Relaxed structures: PtNi2Si4

In PtNi2Si4, every Pt atom was replaced by Co, Ru or Ir. Each began in the structure of PtNi2Si4, and the atoms and the lattice relaxed within its symmetry.

PtNi2Si4 (R-3m), relaxed in PBEsol (our DFT code):
{"group": "R-3m", "cell": {"a": 3.661, "c": 24.421}, "sites": [["Ni", "6c", 0, 0, 0.1027], ["Pt", "3a", 0, 0, 0], ["Si", "6c", 0, 0, 0.1966], ["Si", "6c", 0, 0, 0.3904]]}

PtNi2Si4 (R-3m), relaxed in vdW-DF-cx (VASP):
{"group": "R-3m", "cell": {"a": 3.673, "c": 24.534}, "sites": [["Ni", "6c", 0, 0, 0.1027], ["Pt", "3a", 0, 0, 0], ["Si", "6c", 0, 0, 0.1965], ["Si", "6c", 0, 0, 0.3902]]}

PtNi2Si4 (R-3m), relaxed in SCAN+rVV10 (VASP):
{"group": "R-3m", "cell": {"a": 3.645, "c": 24.319}, "sites": [["Ni", "6c", 0, 0, 0.1022], ["Pt", "3a", 0, 0, 0], ["Si", "6c", 0, 0, 0.1962], ["Si", "6c", 0, 0, 0.3887]]}

PtNi2Si4 (R-3m), relaxed in HSE06 (our DFT code):
{"group": "R-3m", "cell": {"a": 3.654, "c": 24.482}, "sites": [["Ni", "6c", 0, 0, 0.1029], ["Pt", "3a", 0, 0, 0], ["Si", "6c", 0, 0, 0.1963], ["Si", "6c", 0, 0, 0.3907]]}

PtNi2Si4 (R-3m), relaxed in LDA (SIESTA):
{"group": "R-3m", "cell": {"a": 3.642, "c": 24.28}, "sites": [["Ni", "6c", 0, 0, 0.1027], ["Pt", "3a", 0, 0, 0], ["Si", "6c", 0, 0, 0.1968], ["Si", "6c", 0, 0, 0.3909]]}

CoNi2Si4 (R-3m), unstable to distortion according to a learned potential, relaxed in PBEsol (our DFT code):
{"group": "R-3m", "cell": {"a": 3.569, "c": 24.024}, "sites": [["Co", "3a", 0, 0, 0], ["Ni", "6c", 0, 0, 0.0988], ["Si", "6c", 0, 0, 0.1962], ["Si", "6c", 0, 0, 0.3789]]}

CoNi2Si4 (R-3m), unstable to distortion according to a learned potential, relaxed in SCAN+rVV10 (VASP):
{"group": "R-3m", "cell": {"a": 3.555, "c": 23.939}, "sites": [["Co", "3a", 0, 0, 0], ["Ni", "6c", 0, 0, 0.099], ["Si", "6c", 0, 0, 0.1962], ["Si", "6c", 0, 0, 0.3792]]}

CoNi2Si4 (R-3m), unstable to distortion according to a learned potential, relaxed in LDA (SIESTA):
{"group": "R-3m", "cell": {"a": 3.551, "c": 23.838}, "sites": [["Co", "3a", 0, 0, 0], ["Ni", "6c", 0, 0, 0.0987], ["Si", "6c", 0, 0, 0.1964], ["Si", "6c", 0, 0, 0.379]]}

RuNi2Si4 (R-3m), unstable to distortion according to a learned potential, relaxed in PBEsol (our DFT code):
{"group": "R-3m", "cell": {"a": 3.574, "c": 25.131}, "sites": [["Ni", "6c", 0, 0, 0.1019], ["Ru", "3a", 0, 0, 0], ["Si", "6c", 0, 0, 0.1948], ["Si", "6c", 0, 0, 0.3876]]}

RuNi2Si4 (R-3m), unstable to distortion according to a learned potential, relaxed in SCAN+rVV10 (VASP):
{"group": "R-3m", "cell": {"a": 3.554, "c": 25.105}, "sites": [["Ni", "6c", 0, 0, 0.102], ["Ru", "3a", 0, 0, 0], ["Si", "6c", 0, 0, 0.1946], ["Si", "6c", 0, 0, 0.3881]]}

RuNi2Si4 (R-3m), unstable to distortion according to a learned potential, relaxed in LDA (SIESTA):
{"group": "R-3m", "cell": {"a": 3.556, "c": 24.98}, "sites": [["Ni", "6c", 0, 0, 0.102], ["Ru", "3a", 0, 0, 0], ["Si", "6c", 0, 0, 0.195], ["Si", "6c", 0, 0, 0.3881]]}

IrNi2Si4 (R-3m), unstable to distortion according to a learned potential, relaxed in PBEsol (our DFT code):
{"group": "R-3m", "cell": {"a": 3.624, "c": 24.756}, "sites": [["Ir", "3a", 0, 0, 0], ["Ni", "6c", 0, 0, 0.102], ["Si", "6c", 0, 0, 0.1954], ["Si", "6c", 0, 0, 0.3859]]}

IrNi2Si4 (R-3m), unstable to distortion according to a learned potential, relaxed in vdW-DF-cx (VASP):
{"group": "R-3m", "cell": {"a": 3.635, "c": 24.893}, "sites": [["Ir", "3a", 0, 0, 0], ["Ni", "6c", 0, 0, 0.102], ["Si", "6c", 0, 0, 0.1953], ["Si", "6c", 0, 0, 0.3858]]}

IrNi2Si4 (R-3m), unstable to distortion according to a learned potential, relaxed in SCAN+rVV10 (VASP):
{"group": "R-3m", "cell": {"a": 3.611, "c": 24.601}, "sites": [["Ir", "3a", 0, 0, 0], ["Ni", "6c", 0, 0, 0.1017], ["Si", "6c", 0, 0, 0.1953], ["Si", "6c", 0, 0, 0.3847]]}

IrNi2Si4 (R-3m), unstable to distortion according to a learned potential, relaxed in HSE06 (our DFT code):
{"group": "R-3m", "cell": {"a": 3.615, "c": 24.848}, "sites": [["Ir", "3a", 0, 0, 0], ["Ni", "6c", 0, 0, 0.1021], ["Si", "6c", 0, 0, 0.1948], ["Si", "6c", 0, 0, 0.3858]]}

IrNi2Si4 (R-3m), unstable to distortion according to a learned potential, relaxed in LDA (SIESTA):
{"group": "R-3m", "cell": {"a": 3.603, "c": 24.635}, "sites": [["Ir", "3a", 0, 0, 0], ["Ni", "6c", 0, 0, 0.1021], ["Si", "6c", 0, 0, 0.1955], ["Si", "6c", 0, 0, 0.3865]]}

CoNi2Si4 (R-3m), held on the lattice of PtNi2Si4, relaxed in r2SCAN (our DFT code):
{"group": "R-3m", "cell": {"a": 3.669, "c": 24.44}, "sites": [["Co", "3a", 0, 0, 0], ["Ni", "6c", 0, 0, 0.0991], ["Si", "6c", 0, 0, 0.1956], ["Si", "6c", 0, 0, 0.3782]]}

CoNi2Si4 (R-3m), held on the lattice of PtNi2Si4, relaxed in PBEsol (our DFT code):
{"group": "R-3m", "cell": {"a": 3.661, "c": 24.421}, "sites": [["Co", "3a", 0, 0, 0], ["Ni", "6c", 0, 0, 0.099], ["Si", "6c", 0, 0, 0.1961], ["Si", "6c", 0, 0, 0.378]]}

CoNi2Si4 (R-3m), held on the lattice of PtNi2Si4, relaxed in SCAN+rVV10 (VASP):
{"group": "R-3m", "cell": {"a": 3.645, "c": 24.319}, "sites": [["Co", "3a", 0, 0, 0], ["Ni", "6c", 0, 0, 0.099], ["Si", "6c", 0, 0, 0.1962], ["Si", "6c", 0, 0, 0.3786]]}

CoNi2Si4 (R-3m), held on the lattice of PtNi2Si4, relaxed in LDA (SIESTA):
{"group": "R-3m", "cell": {"a": 3.642, "c": 24.278}, "sites": [["Co", "3a", 0, 0, 0], ["Ni", "6c", 0, 0, 0.0988], ["Si", "6c", 0, 0, 0.1963], ["Si", "6c", 0, 0, 0.3782]]}
